Computed properties of LaCuAl (Imm2)

LaCuAl was built from LaZnAl (Imm2) by replacing Zn by Cu.

Our DFT code relaxed the cell in r2SCAN, with our DFT code's soft PAW datasets, plane waves to 500 eV, Gaussian smearing of 0.1 eV. A copy was also relaxed with PBEsol (our DFT code).

Computing times, on virtual CPUs of a shared AMD EPYC server
Method | k-points | One run
r2SCAN (our DFT code) | 9×9×9 | 95 s on 1 CPU
PBEsol (our DFT code) | 9×9×9 | 70 s on 1 CPU
LAK (VASP) | 9×9×9 | not given
HSE06 (our DFT code) | 7×7×7 | 70 s on 6 CPUs
One run is the wall time to compute the 6-atom cell from scratch, at fixed geometry with those k-points, plus any analysis of its bands, orbitals and charges, which differs between methods.

The plasma energy is the unscreened one, from the bands' slopes on the Fermi surface, which was sampled on a fine grid of its own, and not on the k-mesh. It is not the plasmon's energy, which is shifted by transitions between bands. Among metals that have been measured, Drude fits to optical data mostly come within 10% of such values for simple and noble metals. They are up to about 40% lower for transition metals and their compounds, and lower still for strongly correlated ones. The mean over directions is a root mean square. The resistivity is only the part that phonons cause in a perfect, ordered crystal, by the Boltzmann equation with harmonic phonons and no thermal expansion. In tests, half of 74 compounds measured 1.1 to 2 times r2SCAN's value, or 1.2 to 2.1 times PBEsol's, in part from their defects. A quarter measured more, carbides often several times as much, and a few about a third less than was computed. The mean over directions is the inverse of the mean conductivity, and is near a polycrystal's value.

{"space_group": "Imm2 (No. 44)", "abc_angstrom": [4.571, 7.619, 7.558], "angles": [90, 90, 90], "sites": [["Al", "4d", 0, 0.3139, 0.7057], ["Cu", "4d", 0, 0.2066, 0.3739], ["La", "2a", 0, 0, 0.9953], ["La", "2b", 0, 0.5, 0.0833]]}

At 0 K, r2SCAN finds no imaginary vibration in a supercell of 162 atoms.

Property | Method and value
Formation energy (eV/atom) | r2SCAN gives −0.364, PBEsol gives −0.326
Volume per atom (Å³) | r2SCAN gives 21.93, PBEsol gives 20.84
Resistivity from phonons at 300 K (mean over directions), in μΩ cm | r2SCAN gives 75.2, PBEsol gives 62.4
Drude plasma energy (mean over directions), in eV | r2SCAN gives 2.70, PBEsol gives 3.08

It has no band gap in r2SCAN. It has none in HSE06 either.